Computed properties of Ba2Sr2P2O (I4/mmm)

The starting structure is a calculated one, made by putting other elements into a structure from the Materials Project or the Crystallography Open Database and relaxing it with the learned potential PET-OMat.

How was it computed?
We optimised the atoms and lattice with plane-wave r2SCAN in our DFT code, keeping the symmetry. We then ran the hybrid HSE06 (our DFT code) on the result. For comparison we relaxed it with PBEsol (Quantum ESPRESSO) and the machine-learned potential SevenNet-l3i5.

Computing times, on virtual CPUs of a shared AMD EPYC server
Method | k-points | One run
r2SCAN (our DFT code) | 5×5×5 | 39 s on 1 CPU
r2SCAN (VASP) | 5×5×5 | not given
PBEsol (Quantum ESPRESSO) | 5×5×5 | not given
r2SCAN+D4 (our DFT code) | 5×5×5 | 13 s on 1 CPU
HSE06 (our DFT code) | 3×3×3 | 34 s on 1 CPU
sX-LDA (VASP) | 3×3×3 | not given
SevenNet-l3i5 | n/a | under 1 s on 1 CPU
One run is the wall time to compute the 7-atom cell from scratch, at fixed geometry with those k-points, plus any analysis of its bands, orbitals and charges, which differs between methods. Semilocal runs correct the energies, forces and stresses of HSE06 (our DFT code) and sX-LDA (VASP) for a coarse k-mesh, and a single run's time leaves them out.

The formation energy's elemental references include orthorhombic P. The HSE06 k-mesh is coarse, which can put its gap about 0.1 eV off.

What does the calculation predict?
Property | Method and value
Band gap (eV) | r2SCAN gives 0.93, HSE06 gives 1.28, PBEsol gives 0.49
Formation energy (eV/atom) | r2SCAN gives −1.805, PBEsol gives −1.606, SevenNet-l3i5 gives −1.570
Volume per atom (Å³) | r2SCAN gives 28.52, PBEsol gives 27.59, SevenNet-l3i5 gives 28.79
Bulk modulus (GPa) | SevenNet-l3i5 gives 45
Harmonic-mean electron mass (m_e) | r2SCAN gives 0.271, HSE06 gives 0.282
Harmonic-mean hole mass (m_e) | r2SCAN gives 0.36, HSE06 gives 0.36
Shear modulus (GPa) | SevenNet-l3i5 gives 23

In r2SCAN the gap is direct; the valence edge is mainly P p. LDA in our DFT code disagrees on the harmonic-mean electron mass, giving 0.156 m_e.

What is known of its stability?
At 0 K, LDA in our DFT code finds no imaginary vibration at the zone centre, though SevenNet-l3i5 finds a vibration that is very soft or unstable.

Where are the atoms?
Tetragonal, I4/mmm (No. 139), with a = 4.876 Å, c = 16.794 Å
O 2a (0, 0, 0)
P 4e (0, 0, 0.3698)
Sr 4c (0, 1/2, 0)
Ba 4e (0, 0, 0.1734)